Relaxed structures: SiC

Shear strain was applied to SiC between [1-100] and [0001]. The strain is the decrease of the right angle between them, in hundredths of a radian. Only the atoms relaxed in the strained cells.

SiC (P63mc), +1.5% shear strain between [1-100] and [0001], relaxed in r2SCAN (VASP):
{"group": "Cm", "cell": {"a": 5.325, "b": 3.074, "c": 5.047, "beta": 90.86}, "sites": [["C", "2a", 0.1663, 0.5, 0.3804], ["C", "2a", 0.3329, 0, 0.8804], ["Si", "2a", 0.167, 0.5, 0.0046], ["Si", "2a", 0.3337, 0, 0.5046]]}

SiC (P63mc), +1.5% shear strain between [1-100] and [0001], relaxed in LDA (GPAW):
{"group": "Cm", "cell": {"a": 5.302, "b": 3.061, "c": 5.024, "beta": 90.86}, "sites": [["C", "2a", 0.1663, 0.5, 0.3804], ["C", "2a", 0.3329, 0, 0.8804], ["Si", "2a", 0.1671, 0.5, 0.0046], ["Si", "2a", 0.3338, 0, 0.5046]]}

SiC (P63mc), +3% shear strain between [1-100] and [0001], relaxed in r2SCAN (VASP):
{"group": "Cm", "cell": {"a": 5.326, "b": 3.074, "c": 5.048, "beta": 91.72}, "sites": [["C", "2a", 0.1661, 0.5, 0.3804], ["C", "2a", 0.3324, 0, 0.8804], ["Si", "2a", 0.1674, 0.5, 0.0046], ["Si", "2a", 0.3341, 0, 0.5046]]}

SiC (P63mc), +3% shear strain between [1-100] and [0001], relaxed in PBEsol (VASP):
{"group": "Cm", "cell": {"a": 5.331, "b": 3.078, "c": 5.051, "beta": 91.72}, "sites": [["C", "2a", 0.166, 0.5, 0.3804], ["C", "2a", 0.3323, 0, 0.8804], ["Si", "2a", 0.1675, 0.5, 0.0046], ["Si", "2a", 0.3343, 0, 0.5046]]}

SiC (P63mc), +3% shear strain between [1-100] and [0001], relaxed in LDA (GPAW):
{"group": "Cm", "cell": {"a": 5.302, "b": 3.061, "c": 5.024, "beta": 91.72}, "sites": [["C", "2a", 0.166, 0.5, 0.3803], ["C", "2a", 0.3323, 0, 0.8803], ["Si", "2a", 0.1675, 0.5, 0.0047], ["Si", "2a", 0.3343, 0, 0.5047]]}

SiC (P63mc), +4.5% shear strain between [1-100] and [0001], relaxed in r2SCAN (VASP):
{"group": "Cm", "cell": {"a": 5.326, "b": 3.074, "c": 5.048, "beta": 92.58}, "sites": [["C", "2a", 0.1659, 0.5, 0.3803], ["C", "2a", 0.3318, 0, 0.8803], ["Si", "2a", 0.1677, 0.5, 0.0047], ["Si", "2a", 0.3346, 0, 0.5047]]}

SiC (P63mc), +4.5% shear strain between [1-100] and [0001], relaxed in PBEsol (VASP):
{"group": "Cm", "cell": {"a": 5.332, "b": 3.078, "c": 5.052, "beta": 92.58}, "sites": [["C", "2a", 0.1657, 0.5, 0.3803], ["C", "2a", 0.3316, 0, 0.8803], ["Si", "2a", 0.1679, 0.5, 0.0047], ["Si", "2a", 0.3348, 0, 0.5047]]}

SiC (P63mc), +4.5% shear strain between [1-100] and [0001], relaxed in LDA (GPAW):
{"group": "Cm", "cell": {"a": 5.303, "b": 3.061, "c": 5.025, "beta": 92.58}, "sites": [["C", "2a", 0.1657, 0.5, 0.3803], ["C", "2a", 0.3316, 0, 0.8803], ["Si", "2a", 0.1679, 0.5, 0.0047], ["Si", "2a", 0.3348, 0, 0.5047]]}
